Relaxed structures: In4GaAl3P8

One point defect at a time was put into In4GaAl3P8: Al vacancy (site 1 of 3); In vacancy (site 4 of 4). The perfect cell has 32 atoms. Its lattice was held, and the atoms relaxed.

In4GaAl3P8 (Pm), relaxed in r2SCAN:
{"group": "Pm", "cell": {"a": 6.96, "b": 4.021, "c": 13.374, "beta": 100.02}, "sites": [["Al", "1a", 0.2528, 0, 0.7573], ["Al", "1a", 0.9973, 0, 0.9929], ["Al", "1b", 0.7522, 0.5, 0.7573], ["Ga", "1b", 0.4977, 0.5, 0.993], ["In", "1a", 0.5027, 0, 0.5082], ["In", "1a", 0.7479, 0, 0.2433], ["In", "1b", 0.0028, 0.5, 0.5083], ["In", "1b", 0.2477, 0.5, 0.2434], ["P", "1a", 0.0573, 0, 0.1716], ["P", "1a", 0.3122, 0, 0.9374], ["P", "1a", 0.5676, 0, 0.7026], ["P", "1a", 0.8121, 0, 0.4362], ["P", "1b", 0.0677, 0.5, 0.7029], ["P", "1b", 0.3121, 0.5, 0.4362], ["P", "1b", 0.5573, 0.5, 0.1719], ["P", "1b", 0.8127, 0.5, 0.9375]]}

In4GaAl3P8 (Pm), relaxed in PBEsol:
{"group": "Pm", "cell": {"a": 6.938, "b": 4.01, "c": 13.319, "beta": 100.04}, "sites": [["Al", "1a", 0.2527, 0, 0.7569], ["Al", "1a", 0.9973, 0, 0.9927], ["Al", "1b", 0.752, 0.5, 0.757], ["Ga", "1b", 0.4976, 0.5, 0.993], ["In", "1a", 0.5027, 0, 0.5081], ["In", "1a", 0.748, 0, 0.2435], ["In", "1b", 0.0028, 0.5, 0.5083], ["In", "1b", 0.2477, 0.5, 0.2435], ["P", "1a", 0.0574, 0, 0.172], ["P", "1a", 0.3128, 0, 0.9376], ["P", "1a", 0.5676, 0, 0.7023], ["P", "1a", 0.8122, 0, 0.4363], ["P", "1b", 0.0676, 0.5, 0.7028], ["P", "1b", 0.3121, 0.5, 0.4362], ["P", "1b", 0.5574, 0.5, 0.1722], ["P", "1b", 0.8123, 0.5, 0.9377]]}

In4GaAl3P8 (Pm), relaxed in r2SCAN+rVV10:
{"group": "Pm", "cell": {"a": 6.94, "b": 4.01, "c": 13.339, "beta": 100.02}, "sites": [["Al", "1a", 0.2528, 0, 0.7572], ["Al", "1a", 0.9973, 0, 0.9929], ["Al", "1b", 0.7521, 0.5, 0.7572], ["Ga", "1b", 0.4977, 0.5, 0.993], ["In", "1a", 0.5028, 0, 0.5082], ["In", "1a", 0.7479, 0, 0.2434], ["In", "1b", 0.0028, 0.5, 0.5084], ["In", "1b", 0.2477, 0.5, 0.2435], ["P", "1a", 0.0573, 0, 0.1717], ["P", "1a", 0.3124, 0, 0.9375], ["P", "1a", 0.5676, 0, 0.7025], ["P", "1a", 0.8121, 0, 0.4361], ["P", "1b", 0.0677, 0.5, 0.7029], ["P", "1b", 0.3121, 0.5, 0.4361], ["P", "1b", 0.5573, 0.5, 0.1718], ["P", "1b", 0.8126, 0.5, 0.9376]]}

A neutral Al vacancy (site 1 of 3) in In4GaAl3P8 (Pm), 32-atom cell, spin-polarized, relaxed in r2SCAN:
31
Lattice="-6.9602 4.0215 0.0017 -6.9602 -4.0215 0.0017 4.6369 0 13.1688" pbc="T T T"
P 0.003 0 1.874
P -3.489 -1.994 2.32
P -6.936 0 2.334
P -3.489 1.994 2.32
In -5.869 -2.136 3.162
In -9.28 0 3.226
In -2.175 0 3.153
In -5.869 2.136 3.162
P -5.817 -2.04 5.715
P -2.294 0 5.709
P -5.817 2.04 5.715
P -9.282 0 5.777
In -4.645 0 6.606
In -1.16 -2.003 6.731
In 2.312 0 6.733
In -1.16 2.003 6.731
P -4.648 0 9.163
P -1.165 -2.008 9.294
P 2.317 0 9.293
P -1.165 2.008 9.294
Al -3.5 -1.986 9.99
Al -6.943 0 9.989
Al -0.001 0 10.018
Al -3.5 1.986 9.99
P -3.57 -1.847 12.348
P -3.57 1.847 12.348
P -6.813 0 12.352
P 0.007 0 12.394
Ga -5.8 -2.01 13.143
Ga -5.8 2.01 13.143
Al -2.303 0 13.156

A neutral Al vacancy (site 1 of 3) in In4GaAl3P8 (Pm), 32-atom cell, spin-polarized, relaxed in PBEsol (doubtful):
31
Lattice="-6.9382 4.0098 0.0024 -6.9382 -4.0098 0.0024 4.621 0 13.113" pbc="T T T"
P 0.009 0 1.681
P -3.471 -1.993 2.295
P -6.922 0 2.309
P -3.471 1.993 2.295
In -5.853 -2.135 3.1
In -2.157 0 3.096
In -5.853 2.135 3.1
In -9.25 0 3.22
P -5.801 -2.037 5.666
P -2.285 0 5.664
P -5.801 2.037 5.666
P -9.252 0 5.761
In -4.633 0 6.6
In -1.154 -1.994 6.703
In 2.3 0 6.702
In -1.154 1.994 6.703
P -4.635 0 9.185
P -1.162 -2.003 9.258
P 2.307 0 9.252
P -1.162 2.003 9.258
Al -3.478 -2.002 10
Al -6.945 0 10.008
Al -0.003 0 9.988
Al -3.478 2.002 10
P -3.492 -1.972 12.375
P -6.939 0 12.39
P 0.008 0 12.361
P -3.492 1.972 12.375
Ga -5.772 -1.977 13.058
Al -2.325 0 13.066
Ga -5.772 1.977 13.058

A neutral Al vacancy (site 1 of 3) in In4GaAl3P8 (Pm), 32-atom cell, spin-polarized, relaxed in r2SCAN+rVV10:
31
Lattice="-6.9402 4.01 0.0018 -6.9402 -4.01 0.0018 4.6234 0 13.1341" pbc="T T T"
P 0.003 0 1.829
P -3.48 -1.987 2.315
P -6.916 0 2.328
P -3.48 1.987 2.315
In -5.856 -2.136 3.147
In -2.162 0 3.137
In -5.856 2.136 3.147
In -9.253 0 3.221
P -5.802 -2.036 5.692
P -2.284 0 5.687
P -5.802 2.036 5.692
P -9.255 0 5.763
In -4.632 0 6.586
In -1.156 -1.997 6.716
In 2.305 0 6.717
In -1.156 1.997 6.716
P -4.634 0 9.144
P -1.161 -2.003 9.271
P 2.31 0 9.268
P -1.161 2.003 9.271
Al -3.488 -1.984 9.971
Al -6.925 0 9.971
Al -0.001 0 9.994
Al -3.488 1.984 9.971
P -3.548 -1.868 12.329
P -6.813 0 12.334
P -3.548 1.868 12.329
P 0.005 0 12.366
Ga -5.783 -2.004 13.108
Al -2.303 0 13.118
Ga -5.783 2.004 13.108

A neutral In vacancy (site 4 of 4) in In4GaAl3P8 (Pm), 32-atom cell, relaxed in r2SCAN:
31
Lattice="-6.9602 4.0215 0.0017 -6.9602 -4.0215 0.0017 4.6369 0 13.1688" pbc="T T T"
P -3.387 -2.176 2.324
P -7.134 0 2.327
P 0 0 2.271
P -3.387 2.176 2.324
In -5.786 -1.981 3.174
In -2.358 0 3.164
In -5.786 1.981 3.174
P -9.289 0 5.507
P -5.81 -2.026 5.737
P -2.302 0 5.733
P -5.81 2.026 5.737
In -8.17 -1.929 6.666
In -11.514 0 6.677
In -4.64 0 6.682
In -8.17 1.929 6.666
P -4.642 0 9.249
P -1.165 -2.014 9.254
P 2.319 0 9.253
P -1.165 2.014 9.254
Al -3.486 -2.011 9.982
Al -6.96 0 9.978
Al -0.001 0 9.98
Al -3.486 2.011 9.982
P -3.482 -2.008 12.358
P -6.959 0 12.356
P -0.003 0 12.378
P -3.482 2.008 12.358
Ga -5.795 -2 13.144
Al -9.285 0 13.083
Al -2.339 0 13.141
Ga -5.795 2 13.144

A neutral In vacancy (site 4 of 4) in In4GaAl3P8 (Pm), 32-atom cell, relaxed in PBEsol:
31
Lattice="-6.9382 4.0098 0.0024 -6.9382 -4.0098 0.0024 4.621 0 13.113" pbc="T T T"
Ga -10.395 -1.989 0.005
Al -6.96 0 0.002
Ga -10.395 1.989 0.005
P 0.002 0 2.272
P -3.33 -2.247 2.356
P -7.211 0 2.363
P -3.33 2.247 2.356
In -5.755 -1.95 3.134
In -2.375 0 3.128
In -5.755 1.95 3.134
P -9.26 0 5.416
P -5.792 -2.021 5.697
P -2.292 0 5.696
P -5.792 2.021 5.697
In -8.148 -1.914 6.623
In -11.469 0 6.633
In -4.626 0 6.647
In -8.148 1.914 6.623
P -1.163 -2.008 9.205
P -4.628 0 9.205
P 2.311 0 9.202
P -1.163 2.008 9.205
Al -3.476 -2.005 9.937
Al -6.939 0 9.935
Al -0.003 0 9.95
Al -3.476 2.005 9.937
P -3.475 -2 12.314
P -6.932 0 12.313
P -3.475 2 12.314
P -0.002 0 12.359
Al -9.255 0 13.029

A neutral In vacancy (site 4 of 4) in In4GaAl3P8 (Pm), 32-atom cell, relaxed in r2SCAN+rVV10:
31
Lattice="-6.9402 4.01 0.0018 -6.9402 -4.01 0.0018 4.6234 0 13.1341" pbc="T T T"
P -3.36 -2.198 2.332
P -7.149 0 2.338
P 0.001 0 2.268
P -3.36 2.198 2.332
In -2.359 0 3.15
In -5.765 -1.968 3.159
In -5.765 1.968 3.159
P -9.26 0 5.458
P -5.793 -2.022 5.718
P -2.296 0 5.714
P -5.793 2.022 5.718
In -8.149 -1.919 6.643
In -8.149 1.919 6.643
In -11.474 0 6.653
In -4.628 0 6.664
P -1.162 -2.008 9.225
P -4.628 0 9.224
P 2.313 0 9.224
P -1.162 2.008 9.225
Al -3.476 -2.005 9.955
Al -6.94 0 9.952
Al -0.001 0 9.956
Al -3.476 2.005 9.955
P -3.473 -2.002 12.328
P -6.938 0 12.326
P -3.473 2.002 12.328
P -0.003 0 12.358
Ga -5.777 -1.992 13.119
Al -9.258 0 13.05
Al -2.336 0 13.117
Ga -5.777 1.992 13.119
